Relaxed structures: NbNiTe5

In NbNiTe5, one Ni atom in 4 was replaced by Co or Zn. All runs used one cell of 28 atoms, in which the atoms and the lattice relaxed.

NbNiTe5 (P21/m), relaxed in r2SCAN+rVV10:
{"group": "P2_1/m", "cell": {"a": 3.689, "b": 15.101, "c": 6.934, "beta": 105.39}, "sites": [["Nb", "2e", 0.4891, 0.75, 0.9779], ["Ni", "2a", 0, 0, 0], ["Te", "2e", 0.1705, 0.25, 0.3419], ["Te", "4f", 0.1006, 0.6442, 0.2013], ["Te", "4f", 0.3962, 0.5741, 0.7918]]}

NbNiTe5 (P21/m), relaxed in rVV10:
{"group": "P2_1/m", "cell": {"a": 3.749, "b": 15.406, "c": 6.959, "beta": 105.59}, "sites": [["Nb", "2e", 0.4884, 0.75, 0.9764], ["Ni", "2a", 0, 0, 0], ["Te", "2e", 0.1729, 0.25, 0.3466], ["Te", "4f", 0.1017, 0.6446, 0.2034], ["Te", "4f", 0.3941, 0.5742, 0.7876]]}

Co substituting for Ni in NbNiTe5 (P21/m), 1 in 4, relaxed in r2SCAN+rVV10:
{"group": "P-1", "cell": {"a": 6.887, "b": 7.347, "c": 15.6, "alpha": 76.38, "beta": 86.85, "gamma": 74.53}, "sites": [["Co", "1a", 0, 0, 0], ["Nb", "2i", 0.0248, 0.8689, 0.7499], ["Nb", "2i", 0.0249, 0.3688, 0.75], ["Ni", "1c", 0, 0.5, 0], ["Ni", "2i", 0.0013, 0.7496, 0.5005], ["Te", "2i", 0.1976, 0.3787, 0.1439], ["Te", "2i", 0.1992, 0.7713, 0.3576], ["Te", "2i", 0.1994, 0.878, 0.1437], ["Te", "2i", 0.201, 0.2711, 0.3569], ["Te", "2i", 0.2105, 0.7375, 0.9275], ["Te", "2i", 0.2106, 0.4091, 0.5749], ["Te", "2i", 0.2109, 0.2295, 0.9277], ["Te", "2i", 0.2111, 0.9105, 0.575], ["Te", "2i", 0.346, 0.0373, 0.7526], ["Te", "2i", 0.3462, 0.5397, 0.7474]]}

Co substituting for Ni in NbNiTe5 (P21/m), 1 in 4, relaxed in rVV10:
{"group": "P-1", "cell": {"a": 6.925, "b": 7.466, "c": 15.898, "alpha": 76.42, "beta": 86.83, "gamma": 74.38}, "sites": [["Co", "1a", 0, 0, 0], ["Nb", "2i", 0.0262, 0.8684, 0.75], ["Nb", "2i", 0.0262, 0.3685, 0.75], ["Ni", "1c", 0, 0.5, 0], ["Ni", "2i", 0.0017, 0.7494, 0.5005], ["Te", "2i", 0.1998, 0.3781, 0.1443], ["Te", "2i", 0.201, 0.8776, 0.1438], ["Te", "2i", 0.2015, 0.7711, 0.3571], ["Te", "2i", 0.2026, 0.2709, 0.3567], ["Te", "2i", 0.2142, 0.7368, 0.9276], ["Te", "2i", 0.2146, 0.408, 0.5749], ["Te", "2i", 0.2146, 0.2284, 0.9278], ["Te", "2i", 0.2149, 0.9099, 0.575], ["Te", "2i", 0.3501, 0.0363, 0.7527], ["Te", "2i", 0.3503, 0.5383, 0.7482]]}

Zn substituting for Ni in NbNiTe5 (P21/m), 1 in 4, relaxed in r2SCAN+rVV10:
{"group": "P-1", "cell": {"a": 7.0, "b": 7.402, "c": 15.633, "alpha": 76.32, "beta": 87.18, "gamma": 74.8}, "sites": [["Nb", "2i", 0.0126, 0.6213, 0.2509], ["Nb", "2i", 0.0129, 0.1215, 0.2506], ["Ni", "1c", 0, 0.5, 0], ["Ni", "2i", 0.0062, 0.7479, 0.5014], ["Te", "2i", 0.1982, 0.1298, 0.6418], ["Te", "2i", 0.2027, 0.4844, 0.4262], ["Te", "2i", 0.2029, 0.9889, 0.4262], ["Te", "2i", 0.2035, 0.5206, 0.8577], ["Te", "2i", 0.2096, 0.6248, 0.6467], ["Te", "2i", 0.2132, 0.1699, 0.0802], ["Te", "2i", 0.2147, 0.6434, 0.0806], ["Te", "2i", 0.2237, 0.0216, 0.8467], ["Te", "2i", 0.3305, 0.7906, 0.254], ["Te", "2i", 0.331, 0.2918, 0.2528], ["Zn", "1a", 0, 0, 0]]}

Zn substituting for Ni in NbNiTe5 (P21/m), 1 in 4, relaxed in rVV10:
{"group": "P-1", "cell": {"a": 7.027, "b": 7.523, "c": 15.945, "alpha": 76.36, "beta": 87.21, "gamma": 74.56}, "sites": [["Nb", "2i", 0.0153, 0.6204, 0.2511], ["Nb", "2i", 0.0157, 0.1209, 0.2509], ["Ni", "1c", 0, 0.5, 0], ["Ni", "2i", 0.0057, 0.748, 0.5014], ["Te", "2i", 0.2, 0.1288, 0.6425], ["Te", "2i", 0.2045, 0.5203, 0.8572], ["Te", "2i", 0.2075, 0.4831, 0.4265], ["Te", "2i", 0.2078, 0.9872, 0.4265], ["Te", "2i", 0.2105, 0.6242, 0.647], ["Te", "2i", 0.2182, 0.1688, 0.0807], ["Te", "2i", 0.2201, 0.6408, 0.0812], ["Te", "2i", 0.2237, 0.0215, 0.8465], ["Te", "2i", 0.3362, 0.7888, 0.2542], ["Te", "2i", 0.3369, 0.2894, 0.2543], ["Zn", "1a", 0, 0, 0]]}
